Relaxed structures: Ga3B2NP4

In Ga3B2NP4, every Ga atom was replaced by Al or In. Each began in the structure of Ga3B2NP4, and the atoms and the lattice relaxed within its symmetry.

Ga3B2NP4 (R3m), relaxed in r2SCAN:
{"group": "R3m", "cell": {"a": 3.459, "c": 43.115}, "sites": [["B", "3a", 0, 0, 0.8014], ["B", "3a", 0, 0, 0.9976], ["Ga", "3a", 0, 0, 0.2037], ["Ga", "3a", 0, 0, 0.3994], ["Ga", "3a", 0, 0, 0.5955], ["N", "3a", 0, 0, 0.5504], ["P", "3a", 0, 0, 0.1489], ["P", "3a", 0, 0, 0.3452], ["P", "3a", 0, 0, 0.7558], ["P", "3a", 0, 0, 0.9521]]}

Ga3B2NP4 (R3m), relaxed in PBEsol:
{"group": "R3m", "cell": {"a": 3.443, "c": 43.07}, "sites": [["B", "3a", 0, 0, 0.8015], ["B", "3a", 0, 0, 0.9978], ["Ga", "3a", 0, 0, 0.2036], ["Ga", "3a", 0, 0, 0.3992], ["Ga", "3a", 0, 0, 0.5954], ["N", "3a", 0, 0, 0.5503], ["P", "3a", 0, 0, 0.1487], ["P", "3a", 0, 0, 0.3451], ["P", "3a", 0, 0, 0.7561], ["P", "3a", 0, 0, 0.9524]]}

Ga3B2NP4 (R3m), relaxed in HSE06:
{"group": "R3m", "cell": {"a": 3.453, "c": 43.159}, "sites": [["B", "3a", 0, 0, 0.0024], ["B", "3a", 0, 0, 0.1985], ["Ga", "3a", 0, 0, 0.4046], ["Ga", "3a", 0, 0, 0.6007], ["Ga", "3a", 0, 0, 0.7964], ["N", "3a", 0, 0, 0.4496], ["P", "3a", 0, 0, 0.0478], ["P", "3a", 0, 0, 0.244], ["P", "3a", 0, 0, 0.6549], ["P", "3a", 0, 0, 0.8512]]}

Ga3B2NP4 (R3m), relaxed in HISS:
{"group": "R3m", "cell": {"a": 3.436, "c": 42.913}, "sites": [["B", "3a", 0, 0, 0.8015], ["B", "3a", 0, 0, 0.9976], ["Ga", "3a", 0, 0, 0.2036], ["Ga", "3a", 0, 0, 0.3994], ["Ga", "3a", 0, 0, 0.5954], ["N", "3a", 0, 0, 0.5504], ["P", "3a", 0, 0, 0.1489], ["P", "3a", 0, 0, 0.3452], ["P", "3a", 0, 0, 0.7559], ["P", "3a", 0, 0, 0.9521]]}

Al3B2NP4 (R3m), relaxed in HISS:
{"group": "R3m", "cell": {"a": 3.411, "c": 43.14}, "sites": [["Al", "3a", 0, 0, 0.4061], ["Al", "3a", 0, 0, 0.6006], ["Al", "3a", 0, 0, 0.7955], ["B", "3a", 0, 0, 0.003], ["B", "3a", 0, 0, 0.1977], ["N", "3a", 0, 0, 0.4496], ["P", "3a", 0, 0, 0.0486], ["P", "3a", 0, 0, 0.2432], ["P", "3a", 0, 0, 0.6555], ["P", "3a", 0, 0, 0.8502]]}

In3B2NP4 (R3m), relaxed in PBEsol:
{"group": "R3m", "cell": {"a": 3.6, "c": 46.465}, "sites": [["B", "3a", 0, 0, 0.002], ["B", "3a", 0, 0, 0.1997], ["In", "3a", 0, 0, 0.4039], ["In", "3a", 0, 0, 0.6018], ["In", "3a", 0, 0, 0.7984], ["N", "3a", 0, 0, 0.4496], ["P", "3a", 0, 0, 0.0436], ["P", "3a", 0, 0, 0.2415], ["P", "3a", 0, 0, 0.6559], ["P", "3a", 0, 0, 0.8537]]}

In3B2NP4 (R3m), relaxed in HSE06:
{"group": "R3m", "cell": {"a": 3.625, "c": 46.317}, "sites": [["B", "3a", 0, 0, 0.0021], ["B", "3a", 0, 0, 0.1998], ["In", "3a", 0, 0, 0.4036], ["In", "3a", 0, 0, 0.6014], ["In", "3a", 0, 0, 0.7983], ["N", "3a", 0, 0, 0.4496], ["P", "3a", 0, 0, 0.044], ["P", "3a", 0, 0, 0.2417], ["P", "3a", 0, 0, 0.6559], ["P", "3a", 0, 0, 0.8536]]}

In3B2NP4 (R3m), relaxed in HISS:
{"group": "R3m", "cell": {"a": 3.609, "c": 46.014}, "sites": [["B", "3a", 0, 0, 0.8003], ["B", "3a", 0, 0, 0.9979], ["In", "3a", 0, 0, 0.2017], ["In", "3a", 0, 0, 0.3987], ["In", "3a", 0, 0, 0.5965], ["N", "3a", 0, 0, 0.5504], ["P", "3a", 0, 0, 0.1465], ["P", "3a", 0, 0, 0.3442], ["P", "3a", 0, 0, 0.7581], ["P", "3a", 0, 0, 0.9557]]}

Al3B2NP4 (R3m), held on the lattice of Ga3B2NP4, relaxed in r2SCAN:
{"group": "R3m", "cell": {"a": 3.459, "c": 43.109}, "sites": [["Al", "3a", 0, 0, 0.2046], ["Al", "3a", 0, 0, 0.3996], ["Al", "3a", 0, 0, 0.594], ["B", "3a", 0, 0, 0.8023], ["B", "3a", 0, 0, 0.997], ["N", "3a", 0, 0, 0.5502], ["P", "3a", 0, 0, 0.1499], ["P", "3a", 0, 0, 0.3446], ["P", "3a", 0, 0, 0.7565], ["P", "3a", 0, 0, 0.9512]]}

Al3B2NP4 (R3m), held on the lattice of Ga3B2NP4, relaxed in PBEsol:
{"group": "R3m", "cell": {"a": 3.443, "c": 43.077}, "sites": [["Al", "3a", 0, 0, 0.4062], ["Al", "3a", 0, 0, 0.6007], ["Al", "3a", 0, 0, 0.7954], ["B", "3a", 0, 0, 0.0029], ["B", "3a", 0, 0, 0.1975], ["N", "3a", 0, 0, 0.4501], ["P", "3a", 0, 0, 0.0484], ["P", "3a", 0, 0, 0.2431], ["P", "3a", 0, 0, 0.6556], ["P", "3a", 0, 0, 0.8503]]}

Al3B2NP4 (R3m), held on the lattice of Ga3B2NP4, relaxed in HSE06:
{"group": "R3m", "cell": {"a": 3.454, "c": 43.153}, "sites": [["Al", "3a", 0, 0, 0.2046], ["Al", "3a", 0, 0, 0.3995], ["Al", "3a", 0, 0, 0.594], ["B", "3a", 0, 0, 0.8023], ["B", "3a", 0, 0, 0.997], ["N", "3a", 0, 0, 0.5502], ["P", "3a", 0, 0, 0.1498], ["P", "3a", 0, 0, 0.3445], ["P", "3a", 0, 0, 0.7567], ["P", "3a", 0, 0, 0.9513]]}

Al3B2NP4 (R3m), held on the lattice of Ga3B2NP4, relaxed in HISS:
{"group": "R3m", "cell": {"a": 3.436, "c": 42.903}, "sites": [["Al", "3a", 0, 0, 0.406], ["Al", "3a", 0, 0, 0.6005], ["Al", "3a", 0, 0, 0.7954], ["B", "3a", 0, 0, 0.0029], ["B", "3a", 0, 0, 0.1977], ["N", "3a", 0, 0, 0.4497], ["P", "3a", 0, 0, 0.0487], ["P", "3a", 0, 0, 0.2434], ["P", "3a", 0, 0, 0.6555], ["P", "3a", 0, 0, 0.8502]]}
